Relaxed structures: HfS2

In HfS2, one S atom in 18 was replaced by P, Cl or Br. All runs used one cell of 27 atoms, in which the atoms and the lattice relaxed.

P substituting for S in HfS2 (P-3m1), 1 in 18, relaxed in PBE+D3(BJ) (GPAW):
{"group": "R3m", "cell": {"a": 10.827, "c": 16.986}, "sites": [["Hf", "9b", 0.2204, 0.1102, 0.1104], ["Hf", "9b", 0.2221, 0.111, 0.4445], ["Hf", "9b", 0.2222, 0.4443, 0.4448], ["P", "3a", 0, 0, 0.0211], ["S", "3a", 0, 0, 0.3589], ["S", "3a", 0, 0, 0.6926], ["S", "9b", 0.1105, 0.221, 0.8642], ["S", "9b", 0.1109, 0.5554, 0.8633], ["S", "9b", 0.111, 0.222, 0.5304], ["S", "18c", 0.0004, 0.3345, 0.0257]]}

Cl substituting for S in HfS2 (P-3m1), 1 in 18, relaxed in PBE+D3(BJ) (GPAW):
{"group": "R3m", "cell": {"a": 10.783, "c": 17.373}, "sites": [["Cl", "3a", 0, 0, 0.0263], ["Hf", "9b", 0.2171, 0.4341, 0.7823], ["Hf", "9b", 0.2215, 0.1108, 0.4448], ["Hf", "9b", 0.2216, 0.4432, 0.4412], ["S", "3a", 0, 0, 0.3599], ["S", "3a", 0, 0, 0.6912], ["S", "9b", 0.109, 0.2179, 0.8628], ["S", "9b", 0.1097, 0.5548, 0.195], ["S", "9b", 0.1102, 0.2203, 0.1953], ["S", "18c", 0.0032, 0.3359, 0.693]]}

Br substituting for S in HfS2 (P-3m1), 1 in 18, relaxed in PBE+D3(BJ) (GPAW):
{"group": "R3m", "cell": {"a": 10.805, "c": 17.487}, "sites": [["Br", "3a", 0, 0, 0.3508], ["Hf", "9b", 0.2166, 0.4332, 0.1161], ["Hf", "9b", 0.2213, 0.1107, 0.7787], ["Hf", "9b", 0.2216, 0.4431, 0.7748], ["S", "3a", 0, 0, 0.0256], ["S", "3a", 0, 0, 0.6944], ["S", "9b", 0.1088, 0.2176, 0.1958], ["S", "9b", 0.1096, 0.5548, 0.5283], ["S", "9b", 0.1099, 0.2199, 0.5281], ["S", "18c", 0.0023, 0.3353, 0.0274]]}
